Relaxed structures: BiIn3Te6

One point defect at a time was put into a sheet of BiIn3Te6: Te-on-In antisite (6-fold site); In vacancy (5-fold site); Te vacancy (site 4 of 6). The perfect cell has 40 atoms. Its lattice was held, and the atoms relaxed.

A sheet of BiIn3Te6, relaxed in r2SCAN:
40
Lattice="12.7701 0 0 0 8.5228 0 0 0 24.0193" pbc="T T F"
Te 5.636 3.196 6.564
Te 5.636 7.457 6.564
Te 10.699 3.196 6.997
Te 10.699 7.457 6.997
In 4.109 1.065 8.019
In 8.029 3.196 7.955
In 4.109 5.327 8.019
In 8.029 7.457 7.955
Te 2.037 3.196 8.326
Te 2.037 7.457 8.326
Bi 11.276 1.065 9.115
Bi 11.276 5.327 9.115
Te 8.373 1.065 9.805
Te 8.373 5.327 9.805
Te 5.104 1.065 10.655
Te 5.104 5.327 10.655
In 3.055 3.196 11.047
In 3.055 7.457 11.047
Te 11.335 3.196 11.686
Te 11.335 7.457 11.686
Te 1.435 1.065 12.333
Te 1.435 5.327 12.333
In 9.715 1.065 12.972
In 9.715 5.327 12.972
Te 7.666 3.196 13.364
Te 7.666 7.457 13.364
Te 4.398 3.196 14.214
Te 4.398 7.457 14.214
Bi 1.494 3.196 14.904
Bi 1.494 7.457 14.904
Te 10.733 1.065 15.693
Te 10.733 5.327 15.693
In 8.661 3.196 16.001
In 8.661 7.457 16.001
In 4.741 1.065 16.065
In 4.741 5.327 16.065
Te 2.072 1.065 17.022
Te 2.072 5.327 17.022
Te 7.135 1.065 17.455
Te 7.135 5.327 17.455

A sheet of BiIn3Te6, relaxed in PBEsol:
40
Lattice="12.2234 0 0 0 8.4524 0 0 0 24.0193" pbc="T T F"
Te 5.339 3.17 6.647
Te 5.339 7.396 6.647
Te 10.406 3.17 7.01
Te 10.406 7.396 7.01
In 7.76 3.17 7.979
In 7.76 7.396 7.979
In 3.916 1.057 8.145
In 3.916 5.283 8.145
Te 1.823 3.17 8.481
Te 1.823 7.396 8.481
Bi 11.066 1.057 9.093
Bi 11.066 5.283 9.093
Te 8.127 1.057 9.818
Te 8.127 5.283 9.818
Te 4.972 1.057 10.759
Te 4.972 5.283 10.759
In 2.942 3.17 11.162
In 2.942 7.396 11.162
Te 10.953 3.17 11.632
Te 10.953 7.396 11.632
Te 1.271 1.057 12.388
Te 1.271 5.283 12.388
In 9.281 1.057 12.857
In 9.281 5.283 12.857
Te 7.252 3.17 13.261
Te 7.252 7.396 13.261
Te 4.097 3.17 14.202
Te 4.097 7.396 14.202
Bi 1.157 3.17 14.926
Bi 1.157 7.396 14.926
Te 10.4 1.057 15.538
Te 10.4 5.283 15.538
In 8.307 3.17 15.874
In 8.307 7.396 15.874
In 4.463 1.057 16.04
In 4.463 5.283 16.04
Te 1.817 1.057 17.01
Te 1.817 5.283 17.01
Te 6.885 1.057 17.372
Te 6.885 5.283 17.372

A neutral Te-on-In antisite (6-fold site) in a sheet of BiIn3Te6, 40-atom cell, relaxed in r2SCAN:
40
Lattice="12.7701 0 0 0 8.5228 0 0 0 24.0193" pbc="T T F"
Te 5.951 7.457 6.462
Te 5.745 3.196 6.577
Te 10.873 3.196 7.102
Te 10.979 7.457 7.114
In 8.277 7.457 7.938
In 4.354 0.981 7.956
In 8.16 3.196 8.009
In 4.354 5.411 7.956
Te 2.255 7.457 8.067
Te 2.133 3.196 8.484
Bi 11.425 1.098 9.243
Bi 11.425 5.294 9.243
Te 8.475 1.042 9.831
Te 8.475 5.35 9.831
Te 5.256 0.927 10.619
Te 5.256 5.465 10.619
In 3.062 7.457 10.909
Te 3.148 3.196 11.084
Te 11.29 3.196 11.81
Te 11.297 7.457 11.84
Te 1.324 0.974 12.16
Te 1.324 5.418 12.16
In 9.616 1.077 13.071
In 9.616 5.316 13.071
Te 7.56 3.196 13.379
Te 7.573 7.457 13.38
Te 4.267 3.196 14.183
Te 4.278 7.457 14.156
Bi 1.33 7.457 14.739
Bi 1.317 3.196 14.865
Te 10.595 1.072 15.809
Te 10.595 5.32 15.809
In 4.572 1.044 16.032
In 8.517 3.196 16.041
In 4.572 5.348 16.032
In 8.52 7.457 16.046
Te 1.877 1.073 16.926
Te 1.877 5.32 16.926
Te 6.941 1.066 17.451
Te 6.941 5.326 17.451

A neutral Te-on-In antisite (6-fold site) in a sheet of BiIn3Te6, 40-atom cell, relaxed in PBEsol:
40
Lattice="12.2234 0 0 0 8.4524 0 0 0 24.0193" pbc="T T F"
Te 5.554 7.396 6.557
Te 5.424 3.17 6.665
Te 10.554 3.17 7.086
Te 10.596 7.396 7.076
In 7.926 7.396 7.949
In 7.863 3.17 8.023
In 4.092 0.991 8.113
In 4.092 5.349 8.113
Te 1.962 7.396 8.325
Te 1.898 3.17 8.594
Bi 11.195 1.071 9.178
Bi 11.195 5.268 9.178
Te 8.215 1.028 9.828
Te 8.215 5.311 9.828
Te 5.113 0.942 10.742
Te 5.113 5.398 10.742
In 2.961 7.396 11.081
Te 3.011 3.17 11.217
Te 10.896 3.17 11.694
Te 10.902 7.396 11.727
Te 1.187 0.993 12.254
Te 1.187 5.346 12.254
In 9.199 1.071 12.927
In 9.199 5.268 12.927
Te 7.165 3.17 13.265
Te 7.174 7.396 13.266
Te 4.005 3.17 14.196
Te 4.011 7.396 14.17
Bi 0.999 3.17 14.851
Bi 1.037 7.396 14.85
Te 10.308 1.069 15.616
Te 10.308 5.27 15.616
In 8.203 3.17 15.894
In 8.206 7.396 15.906
In 4.339 1.035 16.031
In 4.339 5.305 16.031
Te 1.667 1.073 16.934
Te 1.667 5.266 16.934
Te 6.746 1.065 17.373
Te 6.746 5.274 17.373

A neutral In vacancy (5-fold site) in a sheet of BiIn3Te6, 40-atom cell, relaxed in r2SCAN:
39
Lattice="12.7701 0 0 0 8.5228 0 0 0 24.0193" pbc="T T F"
Te 6.742 2.912 6.325
Te 5.842 7.334 6.696
Te 10.756 7.315 6.887
Te 2.407 3.873 7.034
In 5.054 4.693 7.546
Te 11.32 3.024 7.611
In 8.276 7.184 8.119
Te 1.83 8.382 8.123
In 8.582 3.116 8.342
Bi 0.582 5.635 8.524
In 4.477 7.947 9.127
Bi 11.413 0.579 9.175
In 2.501 2.393 9.811
Te 8.508 0.794 10
Te 8.133 5.23 10.135
Te 4.993 5.377 10.397
Te 5.105 1.624 10.622
Te 2.119 5.086 11.029
Te 11.384 2.485 12.131
Te 1.08 1.304 12.51
Te 11.698 6.631 12.737
In 10.018 0.465 13.521
Te 7.776 3.113 13.547
Te 7.615 7.491 13.64
In 9.51 5.293 13.835
Te 3.76 7.759 14.012
Te 4.033 3.569 14.161
Bi 1.152 3.347 14.926
Bi 0.612 7.876 15.179
In 4.336 1.276 15.841
In 3.94 5.77 15.979
Te 10.748 0.633 16.276
In 7.664 3.512 16.318
In 8.263 7.446 16.423
Te 10.027 5.012 16.692
Te 1.803 1.53 17.14
Te 1.368 5.638 17.113
Te 6.608 1.195 17.538
Te 6.184 5.629 17.601

A neutral In vacancy (5-fold site) in a sheet of BiIn3Te6, 40-atom cell, relaxed in PBEsol:
39
Lattice="12.2234 0 0 0 8.4524 0 0 0 24.0193" pbc="T T F"
Te 6.171 2.768 6.509
Te 5.487 7.334 6.946
Te 10.397 7.344 7.078
Te 2.039 3.974 7.275
Te 10.821 3.016 7.668
In 4.701 4.714 7.759
In 7.932 7.11 8.289
In 8.111 3.018 8.402
Te 1.661 8.294 8.394
Bi 0.16 5.589 8.921
Bi 10.966 0.685 9.471
In 4.237 7.829 9.476
In 2.349 2.422 9.839
Te 8.035 0.795 10.169
Te 7.799 5.112 10.227
Te 4.699 5.24 10.636
Te 4.884 1.666 10.836
Te 1.864 4.914 11.347
Te 11.078 2.68 12.049
Te 11.196 6.869 12.257
Te 1.192 1.245 12.664
In 9.357 0.706 13.235
Te 7.325 3.028 13.337
In 9.199 5.2 13.349
Te 7.177 7.283 13.459
Te 3.681 7.673 13.876
Te 3.899 3.537 14.1
Bi 1.015 3.393 15.039
Bi 0.571 7.733 14.978
In 4.22 1.258 15.732
In 3.955 5.713 15.905
Te 10.289 0.755 15.984
In 7.598 3.402 16.105
In 8.083 7.308 16.138
Te 9.999 4.9 16.152
Te 1.673 1.328 17.014
Te 1.463 5.571 17.144
Te 6.499 1.138 17.362
Te 6.235 5.528 17.5

A neutral Te vacancy (site 4 of 6) in a sheet of BiIn3Te6, 40-atom cell, relaxed in r2SCAN:
39
Lattice="12.7701 0 0 0 8.5228 0 0 0 24.0193" pbc="T T F"
Te 5.625 3.196 6.663
Te 5.608 7.457 6.657
Te 10.742 3.196 6.98
Te 10.731 7.457 6.979
In 8.083 3.196 7.934
In 8.063 7.457 7.95
In 4.13 1.06 8.163
In 4.13 5.332 8.163
Te 2.068 3.196 8.473
Te 2.084 7.457 8.607
Bi 11.332 1.047 9.111
Bi 11.332 5.346 9.111
Te 8.43 1.068 9.79
Te 8.43 5.325 9.79
Te 5.178 1.097 10.783
Te 5.178 5.295 10.783
In 3.109 3.196 11.181
In 3.237 7.457 11.337
Te 11.388 3.196 11.641
Te 11.401 7.457 11.653
Te 1.557 1.138 12.542
Te 1.557 5.254 12.542
In 9.695 1.103 12.9
In 9.695 5.289 12.9
Te 7.618 3.196 13.314
Te 7.692 7.457 13.256
Te 4.448 7.457 14.312
Bi 0.617 3.196 14.987
Bi 1.583 7.457 15.01
Te 10.753 1.087 15.598
In 4.751 1.685 15.602
In 4.751 4.707 15.602
Te 10.753 5.306 15.598
In 8.652 3.196 15.949
In 8.414 7.457 15.964
Te 2.099 1.271 16.849
Te 2.099 5.121 16.849
Te 7.048 1.118 17.294
Te 7.048 5.274 17.294

A neutral Te vacancy (site 4 of 6) in a sheet of BiIn3Te6, 40-atom cell, relaxed in PBEsol:
39
Lattice="12.2234 0 0 0 8.4524 0 0 0 24.0193" pbc="T T F"
Te 5.391 3.17 6.713
Te 5.413 7.396 6.718
Te 10.502 3.17 7.094
Te 10.519 7.396 7.096
In 7.839 3.17 8.004
In 7.85 7.396 8.023
In 3.983 1.052 8.221
In 3.983 5.287 8.221
Te 1.874 3.17 8.521
Te 1.922 7.396 8.604
Bi 11.153 1.041 9.189
Bi 11.153 5.299 9.189
Te 8.189 1.063 9.855
Te 8.189 5.276 9.855
Te 5.033 1.112 10.837
Te 5.033 5.228 10.837
In 2.935 3.17 11.21
In 3.104 7.396 11.333
Te 11.001 3.17 11.729
Te 10.996 7.396 11.72
Te 1.348 1.064 12.449
Te 1.348 5.276 12.449
In 9.232 1.095 12.913
In 9.232 5.245 12.913
Te 7.238 7.396 13.16
Te 7.17 3.17 13.278
Te 4.152 7.396 14.227
Bi 0.473 3.17 14.9
Bi 1.229 7.396 15.02
In 4.456 1.678 15.421
In 4.456 4.661 15.421
Te 10.335 1.056 15.58
Te 10.335 5.283 15.58
In 8.228 3.17 15.92
In 7.983 7.396 15.896
Te 1.902 1.258 16.784
Te 1.902 5.081 16.784
Te 6.638 1.117 17.224
Te 6.638 5.223 17.224
